Relaxed structures: Ba2FeNbO6

In Ba2FeNbO6, every Fe atom was replaced by Al, Sc or Ti. Each began in the structure of Ba2FeNbO6, and the atoms and the lattice relaxed within its symmetry.

Ba2ScNbO6 (P4/mmm), unstable to distortion according to a learned potential, relaxed in PBEsol:
{"group": "P4/mmm", "cell": {"a": 4.088, "c": 8.243}, "sites": [["Ba", "2h", 0.5, 0.5, 0.23], ["Nb", "1b", 0, 0, 0.5], ["O", "2e", 0, 0.5, 0.5], ["O", "2f", 0, 0.5, 0], ["O", "2g", 0, 0, 0.2649], ["Sc", "1a", 0, 0, 0]]}

Ba2AlNbO6 (P4/mmm), held on the lattice of Ba2FeNbO6, relaxed in PBEsol:
{"group": "P4/mmm", "cell": {"a": 3.985, "c": 8.204}, "sites": [["Al", "1a", 0, 0, 0], ["Ba", "2h", 0.5, 0.5, 0.2255], ["Nb", "1b", 0, 0, 0.5], ["O", "2e", 0, 0.5, 0.5], ["O", "2f", 0, 0.5, 0], ["O", "2g", 0, 0, 0.2574]]}
